Relaxed structures: CoNi3Si8

Biaxial strain was applied to CoNi3Si8 in the (010) plane. Positive strain is tensile. Indices refer to the conventional cell of the ordered crystal (C2/m). On the cubic axes of the simpler crystal in which Co and Ni aren't told apart, (010) is of the type {110}. The atoms and the rest of the lattice relaxed, so that the only stress is the imposed one.

CoNi3Si8 (C2/m), -0.75% biaxial strain in the (010) plane, relaxed in PBE (VASP):
{"group": "C2/m", "cell": {"a": 12.591, "b": 3.855, "c": 6.559, "beta": 100.26}, "sites": [["Co", "2a", 0, 0, 0], ["Ni", "2d", 0, 0.5, 0.5], ["Ni", "4i", 0.2491, 0, 0.7488], ["Si", "4i", 0.0601, 0, 0.6888], ["Si", "4i", 0.0611, 0.5, 0.1826], ["Si", "4i", 0.1861, 0, 0.0636], ["Si", "4i", 0.1868, 0.5, 0.5633]]}

CoNi3Si8 (C2/m), +0.75% biaxial strain in the (010) plane, relaxed in PBE (VASP):
{"group": "C2/m", "cell": {"a": 12.782, "b": 3.811, "c": 6.658, "beta": 100.26}, "sites": [["Co", "2a", 0, 0, 0], ["Ni", "2d", 0, 0.5, 0.5], ["Ni", "4i", 0.2491, 0, 0.7487], ["Si", "4i", 0.0609, 0, 0.6913], ["Si", "4i", 0.0617, 0.5, 0.1844], ["Si", "4i", 0.1853, 0, 0.0613], ["Si", "4i", 0.1858, 0.5, 0.5607]]}

CoNi3Si8 (C2/m), +1.5% biaxial strain in the (010) plane, relaxed in PBE (VASP):
{"group": "C2/m", "cell": {"a": 12.877, "b": 3.788, "c": 6.708, "beta": 100.26}, "sites": [["Co", "2a", 0, 0, 0], ["Ni", "2d", 0, 0.5, 0.5], ["Ni", "4i", 0.2491, 0, 0.7487], ["Si", "4i", 0.0614, 0, 0.6927], ["Si", "4i", 0.0621, 0.5, 0.1855], ["Si", "4i", 0.1848, 0, 0.0601], ["Si", "4i", 0.1853, 0.5, 0.5593]]}

CoNi3Si8 (C2/m), +1.5% biaxial strain in the (010) plane, other dimensions held, relaxed in PBE (VASP):
{"group": "C2/m", "cell": {"a": 12.877, "b": 3.833, "c": 6.708, "beta": 100.26}, "sites": [["Co", "2a", 0, 0, 0], ["Ni", "2d", 0, 0.5, 0.5], ["Ni", "4i", 0.2491, 0, 0.7488], ["Si", "4i", 0.0609, 0, 0.6915], ["Si", "4i", 0.0617, 0.5, 0.1844], ["Si", "4i", 0.1851, 0, 0.0612], ["Si", "4i", 0.1858, 0.5, 0.5606]]}
